Relaxed structures: FeCoB2

In FeCoB2, every Fe atom was replaced by Mn or Ru. Each began in the structure of FeCoB2, and the atoms and the lattice relaxed within its symmetry.

FeCoB2 (P21/m), spin-polarized, relaxed in PBEsol (VASP):
{"group": "P2_1/m", "cell": {"a": 3.921, "b": 3.002, "c": 5.182, "beta": 90.65}, "sites": [["B", "2e", 0.1202, 0.75, 0.0375], ["B", "2e", 0.3763, 0.75, 0.5323], ["Co", "2e", 0.124, 0.25, 0.3225], ["Fe", "2e", 0.3743, 0.25, 0.8222]]}

RuCoB2 (P21/m), held on the lattice of FeCoB2, relaxed in PBEsol (VASP):
{"group": "P2_1/m", "cell": {"a": 3.921, "b": 3.002, "c": 5.182, "beta": 90.65}, "sites": [["B", "2e", 0.1153, 0.75, 0.04], ["B", "2e", 0.3647, 0.75, 0.528], ["Co", "2e", 0.1243, 0.25, 0.3272], ["Ru", "2e", 0.3738, 0.25, 0.8149]]}
